Relaxed structures: Hf5ZrO2

In Hf5ZrO2, every O atom was replaced by C, N or S. Each began in the structure of Hf5ZrO2, and the atoms and the lattice relaxed within its symmetry.

Hf5ZrC2 (C2), relaxed in PBEsol (VASP):
{"group": "C2", "cell": {"a": 9.708, "b": 5.581, "c": 6.131, "beta": 121.51}, "sites": [["C", "4c", 0.248, 0.7511, 0.7482], ["Hf", "2b", 0, 0.9102, 0.5], ["Hf", "4c", 0.1704, 0.5773, 0.9988], ["Hf", "4c", 0.1704, 0.4224, 0.4991], ["Zr", "2a", 0, 0.0883, 0]]}

Hf5ZrN2 (C2), relaxed in PBEsol (VASP):
{"group": "C2", "cell": {"a": 9.602, "b": 5.514, "c": 6.033, "beta": 121.67}, "sites": [["Hf", "2b", 0, 0.9065, 0.5], ["Hf", "4c", 0.1724, 0.4237, 0.4993], ["Hf", "4c", 0.1727, 0.5758, 0.9987], ["N", "4c", 0.2479, 0.7516, 0.7475], ["Zr", "2a", 0, 0.0913, 0]]}

Hf5ZrS2 (C2), relaxed in PBEsol (VASP):
{"group": "C2", "cell": {"a": 10.028, "b": 5.783, "c": 6.487, "beta": 120.49}, "sites": [["Hf", "2b", 0, 0.9349, 0.5], ["Hf", "4c", 0.1562, 0.408, 0.4993], ["Hf", "4c", 0.1569, 0.5916, 0.0005], ["S", "4c", 0.249, 0.7499, 0.749], ["Zr", "2a", 0, 0.0659, 0]]}

Hf5ZrC2 (C2), held on the lattice of Hf5ZrO2, relaxed in r2SCAN (VASP):
{"group": "C2", "cell": {"a": 9.679, "b": 5.56, "c": 6.024, "beta": 122.14}, "sites": [["C", "4c", 0.2475, 0.7509, 0.748], ["Hf", "2b", 0, 0.9138, 0.5], ["Hf", "4c", 0.1692, 0.5777, 0.9987], ["Hf", "4c", 0.1694, 0.4217, 0.4986], ["Zr", "2a", 0, 0.0856, 0]]}

Hf5ZrC2 (C2), held on the lattice of Hf5ZrO2, relaxed in PBEsol (VASP):
{"group": "C2", "cell": {"a": 9.588, "b": 5.517, "c": 5.987, "beta": 122.01}, "sites": [["C", "4c", 0.2482, 0.7509, 0.7483], ["Hf", "2b", 0, 0.9139, 0.5], ["Hf", "4c", 0.1685, 0.4205, 0.4989], ["Hf", "4c", 0.1686, 0.5793, 0.999], ["Zr", "2a", 0, 0.0847, 0]]}
